Relaxed structures: SrScAg2Ga2

A uniaxial stress strained SrScAg2Ga2 along [0001]. Positive strain is tensile. The atoms and the rest of the lattice relaxed, so that the only stress is the imposed one.

SrScAg2Ga2 (P-3m1), relaxed in optB86b-vdW (VASP):
{"group": "P-3m1", "cell": {"a": 4.542, "c": 7.323}, "sites": [["Ag", "2d", "1/3", "2/3", 0.3059], ["Ga", "2d", "1/3", "2/3", 0.6938], ["Sc", "1b", 0, 0, 0.5], ["Sr", "1a", 0, 0, 0]]}

SrScAg2Ga2 (P-3m1), relaxed in r2SCAN-L (VASP):
{"group": "P-3m1", "cell": {"a": 4.564, "c": 7.398}, "sites": [["Ag", "2d", "1/3", "2/3", 0.3078], ["Ga", "2d", "1/3", "2/3", 0.6934], ["Sc", "1b", 0, 0, 0.5], ["Sr", "1a", 0, 0, 0]]}

SrScAg2Ga2 (P-3m1), relaxed in TPSS (VASP):
{"group": "P-3m1", "cell": {"a": 4.554, "c": 7.386}, "sites": [["Ag", "2d", "1/3", "2/3", 0.3095], ["Ga", "2d", "1/3", "2/3", 0.6914], ["Sc", "1b", 0, 0, 0.5], ["Sr", "1a", 0, 0, 0]]}

SrScAg2Ga2 (P-3m1), +0.75% uniaxial strain along [0001], relaxed in r2SCAN (our DFT code):
{"group": "P-3m1", "cell": {"a": 4.54, "c": 7.492}, "sites": [["Ag", "2d", "1/3", "2/3", 0.3107], ["Ga", "2d", "1/3", "2/3", 0.6904], ["Sc", "1b", 0, 0, 0.5], ["Sr", "1a", 0, 0, 0]]}

SrScAg2Ga2 (P-3m1), +0.75% uniaxial strain along [0001], relaxed in PBEsol (our DFT code):
{"group": "P-3m1", "cell": {"a": 4.506, "c": 7.378}, "sites": [["Ag", "2d", "1/3", "2/3", 0.309], ["Ga", "2d", "1/3", "2/3", 0.6906], ["Sc", "1b", 0, 0, 0.5], ["Sr", "1a", 0, 0, 0]]}

SrScAg2Ga2 (P-3m1), +0.75% uniaxial strain along [0001], relaxed in optB86b-vdW (VASP):
{"group": "P-3m1", "cell": {"a": 4.538, "c": 7.378}, "sites": [["Ag", "2d", "1/3", "2/3", 0.3067], ["Ga", "2d", "1/3", "2/3", 0.6928], ["Sc", "1b", 0, 0, 0.5], ["Sr", "1a", 0, 0, 0]]}

SrScAg2Ga2 (P-3m1), +0.75% uniaxial strain along [0001], relaxed in r2SCAN-L (VASP):
{"group": "P-3m1", "cell": {"a": 4.56, "c": 7.456}, "sites": [["Ag", "2d", "1/3", "2/3", 0.3084], ["Ga", "2d", "1/3", "2/3", 0.6926], ["Sc", "1b", 0, 0, 0.5], ["Sr", "1a", 0, 0, 0]]}

SrScAg2Ga2 (P-3m1), +0.75% uniaxial strain along [0001], relaxed in HSE06 (our DFT code):
{"group": "P-3m1", "cell": {"a": 4.573, "c": 7.498}, "sites": [["Ag", "2d", "1/3", "2/3", 0.3086], ["Ga", "2d", "1/3", "2/3", 0.6898], ["Sc", "1b", 0, 0, 0.5], ["Sr", "1a", 0, 0, 0]]}

SrScAg2Ga2 (P-3m1), +1.5% uniaxial strain along [0001], relaxed in r2SCAN (our DFT code):
{"group": "P-3m1", "cell": {"a": 4.536, "c": 7.548}, "sites": [["Ag", "2d", "1/3", "2/3", 0.3115], ["Ga", "2d", "1/3", "2/3", 0.6896], ["Sc", "1b", 0, 0, 0.5], ["Sr", "1a", 0, 0, 0]]}

SrScAg2Ga2 (P-3m1), +1.5% uniaxial strain along [0001], relaxed in PBEsol (our DFT code):
{"group": "P-3m1", "cell": {"a": 4.503, "c": 7.433}, "sites": [["Ag", "2d", "1/3", "2/3", 0.3097], ["Ga", "2d", "1/3", "2/3", 0.6897], ["Sc", "1b", 0, 0, 0.5], ["Sr", "1a", 0, 0, 0]]}

SrScAg2Ga2 (P-3m1), +1.5% uniaxial strain along [0001], relaxed in optB86b-vdW (VASP):
{"group": "P-3m1", "cell": {"a": 4.534, "c": 7.433}, "sites": [["Ag", "2d", "1/3", "2/3", 0.3075], ["Ga", "2d", "1/3", "2/3", 0.692], ["Sc", "1b", 0, 0, 0.5], ["Sr", "1a", 0, 0, 0]]}

SrScAg2Ga2 (P-3m1), +1.5% uniaxial strain along [0001], relaxed in r2SCAN-L (VASP):
{"group": "P-3m1", "cell": {"a": 4.556, "c": 7.512}, "sites": [["Ag", "2d", "1/3", "2/3", 0.3085], ["Ga", "2d", "1/3", "2/3", 0.6901], ["Sc", "1b", 0, 0, 0.5], ["Sr", "1a", 0, 0, 0]]}

SrScAg2Ga2 (P-3m1), +1.5% uniaxial strain along [0001], relaxed in HSE06 (our DFT code):
{"group": "P-3m1", "cell": {"a": 4.571, "c": 7.553}, "sites": [["Ag", "2d", "1/3", "2/3", 0.3093], ["Ga", "2d", "1/3", "2/3", 0.6889], ["Sc", "1b", 0, 0, 0.5], ["Sr", "1a", 0, 0, 0]]}

SrScAg2Ga2 (P-3m1), +2.25% uniaxial strain along [0001], relaxed in r2SCAN (our DFT code):
{"group": "P-3m1", "cell": {"a": 4.532, "c": 7.604}, "sites": [["Ag", "2d", "1/3", "2/3", 0.3122], ["Ga", "2d", "1/3", "2/3", 0.6888], ["Sc", "1b", 0, 0, 0.5], ["Sr", "1a", 0, 0, 0]]}

SrScAg2Ga2 (P-3m1), +2.25% uniaxial strain along [0001], relaxed in PBEsol (our DFT code):
{"group": "P-3m1", "cell": {"a": 4.499, "c": 7.488}, "sites": [["Ag", "2d", "1/3", "2/3", 0.3105], ["Ga", "2d", "1/3", "2/3", 0.6888], ["Sc", "1b", 0, 0, 0.5], ["Sr", "1a", 0, 0, 0]]}

SrScAg2Ga2 (P-3m1), +2.25% uniaxial strain along [0001], relaxed in optB86b-vdW (VASP):
{"group": "P-3m1", "cell": {"a": 4.53, "c": 7.488}, "sites": [["Ag", "2d", "1/3", "2/3", 0.3082], ["Ga", "2d", "1/3", "2/3", 0.6912], ["Sc", "1b", 0, 0, 0.5], ["Sr", "1a", 0, 0, 0]]}

SrScAg2Ga2 (P-3m1), +2.25% uniaxial strain along [0001], relaxed in TPSS (VASP):
{"group": "P-3m1", "cell": {"a": 4.544, "c": 7.552}, "sites": [["Ag", "2d", "1/3", "2/3", 0.3123], ["Ga", "2d", "1/3", "2/3", 0.6895], ["Sc", "1b", 0, 0, 0.5], ["Sr", "1a", 0, 0, 0]]}

SrScAg2Ga2 (P-3m1), +2.25% uniaxial strain along [0001], relaxed in HSE06 (our DFT code):
{"group": "P-3m1", "cell": {"a": 4.568, "c": 7.609}, "sites": [["Ag", "2d", "1/3", "2/3", 0.3099], ["Ga", "2d", "1/3", "2/3", 0.688], ["Sc", "1b", 0, 0, 0.5], ["Sr", "1a", 0, 0, 0]]}

SrScAg2Ga2 (P-3m1), +2.25% uniaxial strain along [0001], other dimensions held, relaxed in r2SCAN (our DFT code):
{"group": "P-3m1", "cell": {"a": 4.543, "c": 7.604}, "sites": [["Ag", "2d", "1/3", "2/3", 0.3125], ["Ga", "2d", "1/3", "2/3", 0.6887], ["Sc", "1b", 0, 0, 0.5], ["Sr", "1a", 0, 0, 0]]}

SrScAg2Ga2 (P-3m1), +2.25% uniaxial strain along [0001], other dimensions held, relaxed in PBEsol (our DFT code):
{"group": "P-3m1", "cell": {"a": 4.51, "c": 7.488}, "sites": [["Ag", "2d", "1/3", "2/3", 0.3108], ["Ga", "2d", "1/3", "2/3", 0.6886], ["Sc", "1b", 0, 0, 0.5], ["Sr", "1a", 0, 0, 0]]}

SrScAg2Ga2 (P-3m1), +2.25% uniaxial strain along [0001], other dimensions held, relaxed in optB86b-vdW (VASP):
{"group": "P-3m1", "cell": {"a": 4.542, "c": 7.488}, "sites": [["Ag", "2d", "1/3", "2/3", 0.3085], ["Ga", "2d", "1/3", "2/3", 0.691], ["Sc", "1b", 0, 0, 0.5], ["Sr", "1a", 0, 0, 0]]}

SrScAg2Ga2 (P-3m1), +2.25% uniaxial strain along [0001], other dimensions held, relaxed in r2SCAN-L (VASP):
{"group": "P-3m1", "cell": {"a": 4.564, "c": 7.567}, "sites": [["Ag", "2d", "1/3", "2/3", 0.3089], ["Ga", "2d", "1/3", "2/3", 0.6887], ["Sc", "1b", 0, 0, 0.5], ["Sr", "1a", 0, 0, 0]]}

SrScAg2Ga2 (P-3m1), +2.25% uniaxial strain along [0001], other dimensions held, relaxed in HSE06 (our DFT code):
{"group": "P-3m1", "cell": {"a": 4.576, "c": 7.609}, "sites": [["Ag", "2d", "1/3", "2/3", 0.3101], ["Ga", "2d", "1/3", "2/3", 0.6879], ["Sc", "1b", 0, 0, 0.5], ["Sr", "1a", 0, 0, 0]]}
